Relaxed structures: Co3Ni

In Co3Ni, a fraction x of the Ni atoms was replaced by Ir. Every composition used one cell of 12 atoms with 3 of these sites, and the atoms and the lattice relaxed.

Co3Ni (P-6m2), spin-polarized, relaxed in r2SCAN (our DFT code):
{"group": "P-6m2", "cell": {"a": 2.467, "c": 8.051}, "sites": [["Co", "1a", 0, 0, 0], ["Co", "2h", "1/3", "2/3", 0.2492], ["Ni", "1b", 0, 0, 0.5]]}

Co3Ni (P-6m2), spin-polarized, relaxed in SOGGA11 (VASP):
{"group": "P-6m2", "cell": {"a": 2.537, "c": 8.238}, "sites": [["Co", "1a", 0, 0, 0], ["Co", "2h", "1/3", "2/3", 0.2471], ["Ni", "1b", 0, 0, 0.5]]}

Co3Ni (P-6m2), spin-polarized, relaxed in r2SCAN+rVV10 (our DFT code):
{"group": "P-6m2", "cell": {"a": 2.46, "c": 8.023}, "sites": [["Co", "1a", 0, 0, 0], ["Co", "2h", "1/3", "2/3", 0.2492], ["Ni", "1b", 0, 0, 0.5]]}

Co3Ni (P-6m2), spin-polarized, relaxed in HSE06 (our DFT code):
{"group": "P-6m2", "cell": {"a": 2.522, "c": 8.24}, "sites": [["Co", "1a", 0, 0, 0], ["Co", "2h", "1/3", "2/3", 0.2483], ["Ni", "1b", 0, 0, 0.5]]}

Co9Ni2Ir (P-62m), spin-polarized, relaxed in PBEsol (our DFT code):
{"group": "P-62m", "cell": {"a": 4.305, "c": 8.05}, "sites": [["Co", "1a", 0, 0, 0], ["Co", "2c", "1/3", "2/3", 0], ["Co", "6i", 0, 0.6623, 0.2439], ["Ir", "1b", 0, 0, 0.5], ["Ni", "2d", "1/3", "2/3", 0.5]]}

Co9Ni2Ir (P-62m), spin-polarized, relaxed in SOGGA11 (VASP):
{"group": "P-62m", "cell": {"a": 4.435, "c": 8.283}, "sites": [["Co", "1a", 0, 0, 0], ["Co", "2c", "1/3", "2/3", 0], ["Co", "6i", 0, 0.6651, 0.2447], ["Ir", "1b", 0, 0, 0.5], ["Ni", "2d", "1/3", "2/3", 0.5]]}

Co9Ni2Ir (P-62m), spin-polarized, relaxed in r2SCAN+rVV10 (our DFT code):
{"group": "P-62m", "cell": {"a": 4.318, "c": 8.109}, "sites": [["Co", "1a", 0, 0, 0], ["Co", "2c", "1/3", "2/3", 0], ["Co", "6i", 0, 0.6618, 0.2446], ["Ir", "1b", 0, 0, 0.5], ["Ni", "2d", "1/3", "2/3", 0.5]]}

Co9Ni2Ir (P-62m), spin-polarized, relaxed in HSE06 (our DFT code) (doubtful: the run may have ended in a false, metastable or unconverged electronic or spin state):
{"group": "P-62m", "cell": {"a": 4.375, "c": 8.251}, "sites": [["Co", "1a", 0, 0, 0], ["Co", "2c", "1/3", "2/3", 0], ["Co", "6i", 0, 0.664, 0.244], ["Ir", "1b", 0, 0, 0.5], ["Ni", "2d", "1/3", "2/3", 0.5]]}

Co9NiIr2 (P-62m), spin-polarized, relaxed in PBEsol (our DFT code) (doubtful: two programs disagree under PBEsol):
{"group": "P-62m", "cell": {"a": 4.375, "c": 8.052}, "sites": [["Co", "1a", 0, 0, 0], ["Co", "2c", "1/3", "2/3", 0], ["Co", "6i", 0, 0.6707, 0.2409], ["Ir", "2d", "1/3", "2/3", 0.5], ["Ni", "1b", 0, 0, 0.5]]}

Co9NiIr2 (P-62m), spin-polarized, relaxed in r2SCAN+rVV10 (our DFT code):
{"group": "P-62m", "cell": {"a": 4.391, "c": 8.148}, "sites": [["Co", "1a", 0, 0, 0], ["Co", "2c", "1/3", "2/3", 0], ["Co", "6i", 0, 0.6706, 0.2406], ["Ir", "2d", "1/3", "2/3", 0.5], ["Ni", "1b", 0, 0, 0.5]]}

Co9NiIr2 (P-62m), spin-polarized, relaxed in HSE06 (our DFT code) (doubtful: the run may have ended in a false, metastable or unconverged electronic or spin state):
{"group": "P-62m", "cell": {"a": 4.542, "c": 8.28}, "sites": [["Co", "1a", 0, 0, 0], ["Co", "2c", "1/3", "2/3", 0], ["Co", "6i", 0, 0.669, 0.2427], ["Ir", "2d", "1/3", "2/3", 0.5], ["Ni", "1b", 0, 0, 0.5]]}

Co3Ir (P-6m2), spin-polarized, relaxed in r2SCAN (our DFT code) (doubtful: two programs disagree under PBEsol):
{"group": "P-6m2", "cell": {"a": 2.603, "c": 8.134}, "sites": [["Co", "1a", 0, 0, 0], ["Co", "2h", "1/3", "2/3", 0.2383], ["Ir", "1b", 0, 0, 0.5]]}

Co3Ir (P-6m2), spin-polarized, relaxed in SOGGA11 (VASP):
{"group": "P-6m2", "cell": {"a": 2.634, "c": 8.27}, "sites": [["Co", "1a", 0, 0, 0], ["Co", "2h", "1/3", "2/3", 0.2417], ["Ir", "1b", 0, 0, 0.5]]}

Co3Ir (P-6m2), spin-polarized, relaxed in r2SCAN+rVV10 (our DFT code):
{"group": "P-6m2", "cell": {"a": 2.595, "c": 8.11}, "sites": [["Co", "1a", 0, 0, 0], ["Co", "2h", "1/3", "2/3", 0.2383], ["Ir", "1b", 0, 0, 0.5]]}

Co3Ir (P-6m2), spin-polarized, relaxed in HSE06 (our DFT code):
{"group": "P-6m2", "cell": {"a": 2.701, "c": 8.112}, "sites": [["Co", "1a", 0, 0, 0], ["Co", "2i", "2/3", "1/3", 0.2363], ["Ir", "1b", 0, 0, 0.5]]}
